Computed properties of Fe2OS (C2/m)

The starting structure is that of FeO (Fm-3m), with half of the O replaced by S in one ordered arrangement.

How was it computed?
VASP relaxed the cell in PBEsol, with PBE PAW potentials (O, S, Fe), a 520 eV cutoff, Gaussian smearing of 0.1 eV. That geometry also served for SCAN (VASP).

Computing times, on virtual CPUs of a shared server
Method | k-points | One run
PBEsol (VASP) | 12×7×6 | 4.4 min on 8 CPUs
SCAN (VASP) | 12×7×6 | 11 min on 16 CPUs
One run is the wall time to compute the 8-atom cell from scratch, at fixed geometry with those k-points, plus any analysis of its bands, orbitals and charges, which differs between methods.

A machine-learned potential finds that this structure, once disturbed, distorts and gains at least 25 meV per atom. The density of states is a broadened average over interpolated bands, and can be 20% or more from the value at the Fermi level itself. The formation energy's elemental references include the S8 molecule. Bulk Fe2OS was computed with one antiparallel order, which can lower its symmetry. At its relaxed geometry under PBEsol, the parallel order ends about 200 meV per magnetic atom higher, and no other order was tried. The k-mesh alone can make changes of about 3% in the density of states, so its trend here is hardly resolved.

What does the calculation predict?
Formation energy (eV/atom): PBEsol gives −0.542
Volume per atom (Å³): PBEsol gives 11.40
Density of states within 0.4 eV of E_F (states/eV per atom): PBEsol gives 0.51, SCAN gives 0.34

It has no band gap in PBEsol, and the states at the Fermi level are mainly Fe d. Local-orbital PBE in the program CP2K disagrees on the volume per atom, giving 12.26 Å³. The machine-learned potential MACE-MPA-0 has no result, as it relaxes the parent to another structure.

Where are the atoms?
Monoclinic, C2/m (No. 12), with a = 6.017 Å, b = 2.993 Å, c = 5.310 Å, β = 107.6°
O 2a (0, 0, 0)
S 2d (0, 1/2, 1/2)
Fe 4i (0.744, 0, 0.193)